Relaxed structures: Pb2TiHfO6

Biaxial strain was applied to Pb2TiHfO6 in the (001) plane. Positive strain is tensile. Indices refer to the conventional cell of the ordered crystal (Pmm2). On the tetragonal axes of the simpler crystal in which Ti and Hf aren't told apart, (001) is of the type {001}. The atoms and the rest of the lattice relaxed, so that the only stress is the imposed one.

Pb2TiHfO6 (Pmm2), -1% biaxial strain in the (001) plane, relaxed in LDA (VASP):
{"group": "Pmm2", "cell": {"a": 3.942, "b": 7.796, "c": 4.188}, "sites": [["Hf", "1c", 0.5, 0, 0.4348], ["O", "1a", 0, 0, 0.5167], ["O", "1b", 0, 0.5, 0.5004], ["O", "1c", 0.5, 0, 0.9668], ["O", "1d", 0.5, 0.5, 0.9968], ["O", "2h", 0.5, 0.26, 0.5097], ["Pb", "2g", 0, 0.2582, 0.8823], ["Ti", "1d", 0.5, 0.5, 0.4201]]}

Pb2TiHfO6 (Pmm2), -1% biaxial strain in the (001) plane, relaxed in optB88-vdW (SIESTA):
{"group": "Pmm2", "cell": {"a": 4.018, "b": 7.937, "c": 4.284}, "sites": [["Hf", "1c", 0.5, 0, 0.4347], ["O", "1a", 0, 0, 0.5097], ["O", "1b", 0, 0.5, 0.4972], ["O", "1c", 0.5, 0, 0.9712], ["O", "1d", 0.5, 0.5, 0.0013], ["O", "2h", 0.5, 0.2602, 0.5054], ["Pb", "2g", 0, 0.2583, 0.8882], ["Ti", "1d", 0.5, 0.5, 0.4184]]}

Pb2TiHfO6 (Pmm2), -2% biaxial strain in the (001) plane, relaxed in LDA (VASP):
{"group": "Pmm2", "cell": {"a": 3.902, "b": 7.717, "c": 4.261}, "sites": [["Hf", "1c", 0.5, 0, 0.4263], ["O", "1a", 0, 0, 0.5214], ["O", "1b", 0, 0.5, 0.5013], ["O", "1c", 0.5, 0, 0.9677], ["O", "1d", 0.5, 0.5, 0.0009], ["O", "2h", 0.5, 0.2597, 0.5129], ["Pb", "2g", 0, 0.2578, 0.8803], ["Ti", "1d", 0.5, 0.5, 0.4156]]}

Pb2TiHfO6 (Pmm2), -2% biaxial strain in the (001) plane, relaxed in optB88-vdW (SIESTA):
{"group": "Pmm2", "cell": {"a": 3.977, "b": 7.857, "c": 4.37}, "sites": [["Hf", "1c", 0.5, 0, 0.4263], ["O", "1a", 0, 0, 0.515], ["O", "1b", 0, 0.5, 0.4984], ["O", "1c", 0.5, 0, 0.9739], ["O", "1d", 0.5, 0.5, 0.0059], ["O", "2h", 0.5, 0.26, 0.5089], ["Pb", "2g", 0, 0.2578, 0.8842], ["Ti", "1d", 0.5, 0.5, 0.4139]]}

Pb2TiHfO6 (Pmm2), -3% biaxial strain in the (001) plane, relaxed in LDA (VASP):
{"group": "Pmm2", "cell": {"a": 3.862, "b": 7.638, "c": 4.358}, "sites": [["Hf", "1c", 0.5, 0, 0.4177], ["O", "1a", 0, 0, 0.525], ["O", "1b", 0, 0.5, 0.5033], ["O", "1c", 0.5, 0, 0.9712], ["O", "1d", 0.5, 0.5, 0.0062], ["O", "2h", 0.5, 0.2595, 0.5168], ["Pb", "2g", 0, 0.2571, 0.8759], ["Ti", "1d", 0.5, 0.5, 0.4108]]}

Pb2TiHfO6 (Pmm2), -3% biaxial strain in the (001) plane, relaxed in optB88-vdW (SIESTA):
{"group": "Pmm2", "cell": {"a": 3.936, "b": 7.777, "c": 4.487}, "sites": [["Hf", "1c", 0.5, 0, 0.4169], ["O", "1a", 0, 0, 0.5202], ["O", "1b", 0, 0.5, 0.5], ["O", "1c", 0.5, 0, 0.9791], ["O", "1d", 0.5, 0.5, 0.0125], ["O", "2h", 0.5, 0.2597, 0.5129], ["Pb", "2g", 0, 0.2574, 0.8781], ["Ti", "1d", 0.5, 0.5, 0.4088]]}

Pb2TiHfO6 (Pmm2), -3% biaxial strain in the (001) plane, other dimensions held, relaxed in LDA (VASP):
{"group": "Pmm2", "cell": {"a": 3.862, "b": 7.638, "c": 4.134}, "sites": [["Hf", "1c", 0.5, 0, 0.4292], ["O", "1a", 0, 0, 0.5218], ["O", "1b", 0, 0.5, 0.4954], ["O", "1c", 0.5, 0, 0.9596], ["O", "1d", 0.5, 0.5, 0.9865], ["O", "2h", 0.5, 0.26, 0.5102], ["Pb", "2g", 0, 0.2581, 0.8942], ["Ti", "1d", 0.5, 0.5, 0.4183]]}

Pb2TiHfO6 (Pmm2), -3% biaxial strain in the (001) plane, other dimensions held, relaxed in optB88-vdW (SIESTA):
{"group": "Pmm2", "cell": {"a": 3.936, "b": 7.777, "c": 4.218}, "sites": [["Hf", "1c", 0.5, 0, 0.4323], ["O", "1a", 0, 0, 0.5134], ["O", "1b", 0, 0.5, 0.4902], ["O", "1c", 0.5, 0, 0.9646], ["O", "1d", 0.5, 0.5, 0.9898], ["O", "2h", 0.5, 0.2603, 0.5042], ["Pb", "2g", 0, 0.2584, 0.9017], ["Ti", "1d", 0.5, 0.5, 0.4176]]}
